Relaxed structures: Hf2Ta3C5

One point defect at a time was put into Hf2Ta3C5: Ta-on-Hf antisite; Ta vacancy (site 1 of 2). The perfect cell has 30 atoms. Its lattice was held, and the atoms relaxed.

Hf2Ta3C5 (C2/m), relaxed in PBEsol:
{"group": "C2/m", "cell": {"a": 5.508, "b": 3.18, "c": 13.144, "beta": 98.03}, "sites": [["C", "2a", 0, 0, 0], ["C", "4i", 0.1019, 0.5, 0.8057], ["C", "4i", 0.199, 0, 0.5972], ["Hf", "4i", 0.0995, 0, 0.299], ["Ta", "2d", 0, 0.5, 0.5], ["Ta", "4i", 0.1992, 0.5, 0.0968]]}

A neutral Ta-on-Hf antisite in Hf2Ta3C5 (C2/m), 30-atom cell, relaxed in PBEsol:
30
Lattice="-4.7704 -2.7542 0 -4.7704 2.7542 0 1.5901 -0.9181 -13.0152" pbc="T T T"
Ta -6.361 0.002 -11.762
Ta -3.18 0 -11.759
Ta -0.002 -0.001 -11.762
C -3.18 -1.836 -10.487
C -4.77 0.918 -10.487
C -1.59 0.918 -10.487
Hf -4.771 -0.918 -9.117
Hf -1.589 -0.919 -9.117
Hf -3.18 1.837 -9.117
C -6.361 0 -7.764
C -3.18 0 -7.751
C 0 0 -7.764
Ta -6.353 -1.832 -6.488
Ta -3.18 -1.845 -6.488
Ta -4.778 0.922 -6.488
C -4.754 -0.909 -5.216
C -1.607 -0.909 -5.216
C -3.18 1.817 -5.216
Hf -6.361 0 -3.891
Ta -3.181 0 -3.906
Hf 0 0 -3.891
C -3.18 -1.815 -2.556
C -4.752 0.908 -2.556
C -1.609 0.907 -2.556
Ta -7.951 -0.915 -1.275
Ta -4.773 -0.92 -1.275
Ta -1.586 -0.921 -1.276
C -6.36 0 -0.008
C -3.18 0 -0.021
C 0 0 -0.008

A neutral Ta vacancy (site 1 of 2) in Hf2Ta3C5 (C2/m), 30-atom cell, relaxed in PBEsol:
{"group": "C2/m", "cell": {"a": 5.508, "b": 9.541, "c": 13.144, "beta": 98.03}, "sites": [["C", "2a", 0, 0, 0], ["C", "4g", 0, 0.3341, 0], ["C", "4i", 0.1018, 0.5, 0.8053], ["C", "4i", 0.185, 0, 0.5991], ["C", "8j", 0.1019, 0.1666, 0.8057], ["C", "8j", 0.2071, 0.326, 0.5992], ["Hf", "4i", 0.1075, 0, 0.3034], ["Hf", "8j", 0.0979, 0.3365, 0.3034], ["Ta", "4h", 0, 0.1666, 0.5], ["Ta", "4i", 0.201, 0.5, 0.0983], ["Ta", "8j", 0.1986, 0.1672, 0.0978]]}
